Relaxed structures: In3GaP4

In In3GaP4, one Ga atom in 4 was replaced by Si or Ge. All runs used one cell of 32 atoms, in which the atoms and the lattice relaxed.

Si substituting for Ga in In3GaP4 (R3m), 1 in 4, relaxed in PBE (VASP):
{"group": "R3m", "cell": {"a": 8.291, "c": 40.421}, "sites": [["Ga", "9b", 0.1683, 0.3365, 0.8332], ["In", "3a", 0, 0, 0.2476], ["In", "3a", 0, 0, 0.752], ["In", "3a", 0, 0, 0.9996], ["In", "9b", 0.0006, 0.5003, 0.0001], ["In", "9b", 0.0011, 0.5005, 0.7528], ["In", "9b", 0.0032, 0.5016, 0.2473], ["P", "3a", 0, 0, 0.1839], ["P", "3a", 0, 0, 0.4435], ["P", "3a", 0, 0, 0.6886], ["P", "3a", 0, 0, 0.9353], ["P", "9b", 0.0005, 0.5002, 0.9366], ["P", "9b", 0.0009, 0.5004, 0.441], ["P", "9b", 0.0119, 0.506, 0.183], ["P", "9b", 0.1668, 0.3336, 0.0224], ["Si", "3a", 0, 0, 0.5002]]}

Ge substituting for Ga in In3GaP4 (R3m), 1 in 4, spin-polarized, relaxed in PBE (VASP):
{"group": "R3m", "cell": {"a": 8.313, "c": 40.483}, "sites": [["Ga", "9b", 0.0002, 0.5001, 0.4996], ["Ge", "3a", 0, 0, 0.5012], ["In", "3a", 0, 0, 0.0004], ["In", "3a", 0, 0, 0.2474], ["In", "3a", 0, 0, 0.7519], ["In", "9b", 0.0003, 0.5001, 0.9999], ["In", "9b", 0.0007, 0.5004, 0.7525], ["In", "9b", 0.167, 0.334, 0.5811], ["P", "3a", 0, 0, 0.1836], ["P", "3a", 0, 0, 0.4417], ["P", "3a", 0, 0, 0.6884], ["P", "3a", 0, 0, 0.9368], ["P", "9b", 0.0002, 0.5001, 0.9363], ["P", "9b", 0.0008, 0.5004, 0.4408], ["P", "9b", 0.1671, 0.3342, 0.0222], ["P", "9b", 0.1698, 0.3397, 0.5172]]}
